Relaxed structures: TaW2Mo

One point defect at a time was put into TaW2Mo: Mo vacancy; Ta-on-W antisite (8-fold site); Mo-on-W antisite (14-fold site). The perfect cell has 32 atoms. Its lattice was held, and the atoms relaxed.

A neutral Mo vacancy in TaW2Mo (P4mm), 32-atom cell, relaxed in r2SCAN:
{"group": "I4mm", "cell": {"a": 9.021, "c": 12.794}, "sites": [["Mo", "2a", 0, 0, 0.6257], ["Mo", "4b", 0, 0.5, 0.1262], ["Mo", "8c", 0.2497, 0.2497, 0.1276], ["Ta", "8d", 0, 0.2447, 0.0023], ["Ta", "8d", 0, 0.2513, 0.4992], ["W", "2a", 0, 0, 0.3685], ["W", "2a", 0, 0, 0.8692], ["W", "4b", 0, 0.5, 0.3707], ["W", "8c", 0.2497, 0.2497, 0.872], ["W", "8d", 0, 0.2482, 0.2479], ["W", "8d", 0, 0.2506, 0.7491]]}

A neutral Mo vacancy in TaW2Mo (P4mm), 32-atom cell, relaxed in PBEsol:
{"group": "I4mm", "cell": {"a": 8.971, "c": 12.721}, "sites": [["Mo", "2a", 0, 0, 0.6254], ["Mo", "4b", 0, 0.5, 0.1261], ["Mo", "8c", 0.2498, 0.2498, 0.1273], ["Ta", "8d", 0, 0.2448, 0.0025], ["Ta", "8d", 0, 0.2513, 0.4993], ["W", "2a", 0, 0, 0.3689], ["W", "2a", 0, 0, 0.8695], ["W", "4b", 0, 0.5, 0.371], ["W", "8c", 0.2497, 0.2497, 0.8722], ["W", "8d", 0, 0.2482, 0.2479], ["W", "8d", 0, 0.2505, 0.7489]]}

A neutral Mo vacancy in TaW2Mo (P4mm), 32-atom cell, relaxed in r2SCAN+D3(BJ)-ATM:
{"group": "I4mm", "cell": {"a": 9.003, "c": 12.767}, "sites": [["Mo", "2a", 0, 0, 0.6257], ["Mo", "4b", 0, 0.5, 0.1262], ["Mo", "8c", 0.2497, 0.2497, 0.1276], ["Ta", "8d", 0, 0.2446, 0.0024], ["Ta", "8d", 0, 0.2513, 0.4992], ["W", "2a", 0, 0, 0.3686], ["W", "2a", 0, 0, 0.8693], ["W", "4b", 0, 0.5, 0.3708], ["W", "8c", 0.2497, 0.2497, 0.872], ["W", "8d", 0, 0.2481, 0.2478], ["W", "8d", 0, 0.2507, 0.7491]]}

A neutral Ta-on-W antisite (8-fold site) in TaW2Mo (P4mm), 32-atom cell, relaxed in r2SCAN:
{"group": "I4mm", "cell": {"a": 9.021, "c": 12.794}, "sites": [["Mo", "8d", 0, 0.2495, 0.6269], ["Mo", "8d", 0, 0.2518, 0.126], ["Ta", "2a", 0, 0, 0.2481], ["Ta", "2a", 0, 0, 0.4995], ["Ta", "2a", 0, 0, 0.9998], ["Ta", "4b", 0, 0.5, 0], ["Ta", "8c", 0.25, 0.25, 0.4999], ["W", "2a", 0, 0, 0.7488], ["W", "4b", 0, 0.5, 0.249], ["W", "8c", 0.2499, 0.2499, 0.749], ["W", "8d", 0, 0.2495, 0.8714], ["W", "8d", 0, 0.2518, 0.3724]]}

A neutral Ta-on-W antisite (8-fold site) in TaW2Mo (P4mm), 32-atom cell, relaxed in PBEsol:
{"group": "I4mm", "cell": {"a": 8.971, "c": 12.721}, "sites": [["Mo", "8d", 0, 0.2495, 0.6267], ["Mo", "8d", 0, 0.2516, 0.1258], ["Ta", "2a", 0, 0, 0.2481], ["Ta", "2a", 0, 0, 0.4997], ["Ta", "2a", 0, 0, 0.9998], ["Ta", "4b", 0, 0.5, 0.0001], ["Ta", "8c", 0.25, 0.25, 0.5], ["W", "2a", 0, 0, 0.7487], ["W", "4b", 0, 0.5, 0.2489], ["W", "8c", 0.2498, 0.2498, 0.7489], ["W", "8d", 0, 0.2496, 0.8716], ["W", "8d", 0, 0.2517, 0.3725]]}

A neutral Ta-on-W antisite (8-fold site) in TaW2Mo (P4mm), 32-atom cell, relaxed in r2SCAN+D3(BJ)-ATM:
{"group": "I4mm", "cell": {"a": 9.003, "c": 12.767}, "sites": [["Mo", "8d", 0, 0.2495, 0.6269], ["Mo", "8d", 0, 0.2517, 0.1259], ["Ta", "2a", 0, 0, 0.2481], ["Ta", "2a", 0, 0, 0.4996], ["Ta", "2a", 0, 0, 0.9998], ["Ta", "4b", 0, 0.5, 0], ["Ta", "8c", 0.25, 0.25, 0.5], ["W", "2a", 0, 0, 0.7488], ["W", "4b", 0, 0.5, 0.249], ["W", "8c", 0.2499, 0.2499, 0.7489], ["W", "8d", 0, 0.2495, 0.8714], ["W", "8d", 0, 0.2518, 0.3724]]}

A neutral Mo-on-W antisite (14-fold site) in TaW2Mo (P4mm), 32-atom cell, relaxed in r2SCAN:
{"group": "I4mm", "cell": {"a": 9.021, "c": 12.794}, "sites": [["Mo", "2a", 0, 0, 0.1268], ["Mo", "2a", 0, 0, 0.3721], ["Mo", "2a", 0, 0, 0.6271], ["Mo", "4b", 0, 0.5, 0.1267], ["Mo", "8c", 0.25, 0.25, 0.1267], ["Ta", "8d", 0, 0.2496, 0.4997], ["Ta", "8d", 0, 0.2501, 0], ["W", "2a", 0, 0, 0.8716], ["W", "4b", 0, 0.5, 0.3715], ["W", "8c", 0.2498, 0.2498, 0.8715], ["W", "8d", 0, 0.2498, 0.249], ["W", "8d", 0, 0.2501, 0.7488]]}

A neutral Mo-on-W antisite (14-fold site) in TaW2Mo (P4mm), 32-atom cell, relaxed in PBEsol:
{"group": "I4mm", "cell": {"a": 8.971, "c": 12.721}, "sites": [["Mo", "2a", 0, 0, 0.1266], ["Mo", "2a", 0, 0, 0.3723], ["Mo", "2a", 0, 0, 0.6268], ["Mo", "4b", 0, 0.5, 0.1264], ["Mo", "8c", 0.25, 0.25, 0.1264], ["Ta", "8d", 0, 0.2495, 0.4997], ["Ta", "8d", 0, 0.2501, 0.0001], ["W", "2a", 0, 0, 0.8719], ["W", "4b", 0, 0.5, 0.3718], ["W", "8c", 0.2498, 0.2498, 0.8717], ["W", "8d", 0, 0.2497, 0.2489], ["W", "8d", 0, 0.2501, 0.7487]]}

A neutral Mo-on-W antisite (14-fold site) in TaW2Mo (P4mm), 32-atom cell, relaxed in r2SCAN+D3(BJ)-ATM:
{"group": "I4mm", "cell": {"a": 9.003, "c": 12.767}, "sites": [["Mo", "2a", 0, 0, 0.1268], ["Mo", "2a", 0, 0, 0.3721], ["Mo", "2a", 0, 0, 0.627], ["Mo", "4b", 0, 0.5, 0.1266], ["Mo", "8c", 0.25, 0.25, 0.1266], ["Ta", "8d", 0, 0.2495, 0.4997], ["Ta", "8d", 0, 0.2501, 0], ["W", "2a", 0, 0, 0.8717], ["W", "4b", 0, 0.5, 0.3716], ["W", "8c", 0.2498, 0.2498, 0.8715], ["W", "8d", 0, 0.2498, 0.249], ["W", "8d", 0, 0.2501, 0.7488]]}
